Relaxed structures: URh2Ge2

In URh2Ge2, every Rh atom was replaced by Co or Pt. Each began in the structure of URh2Ge2, and the atoms and the lattice relaxed within its symmetry.

URh2Ge2 (P4/nmm), spin-polarized, not the ground state, relaxed in r2SCAN (our DFT code) (doubtful):
{"group": "P4/nmm", "origin": 2, "cell": {"a": 4.181, "c": 10.124}, "sites": [["Ge", "2b", 0.25, 0.75, 0.5], ["Ge", "2c", 0.25, 0.25, 0.8705], ["Rh", "2a", 0.25, 0.75, 0], ["Rh", "2c", 0.25, 0.25, 0.6317], ["U", "2c", 0.25, 0.25, 0.2584]]}

UPt2Ge2 (P4/nmm), spin-polarized, unstable to distortion according to a learned potential, relaxed in r2SCAN (VASP):
{"group": "P4/nmm", "origin": 2, "cell": {"a": 4.309, "c": 10.016}, "sites": [["Ge", "2b", 0.25, 0.75, 0.5], ["Ge", "2c", 0.25, 0.25, 0.8681], ["Pt", "2a", 0.25, 0.75, 0], ["Pt", "2c", 0.25, 0.25, 0.6257], ["U", "2c", 0.25, 0.25, 0.2506]]}
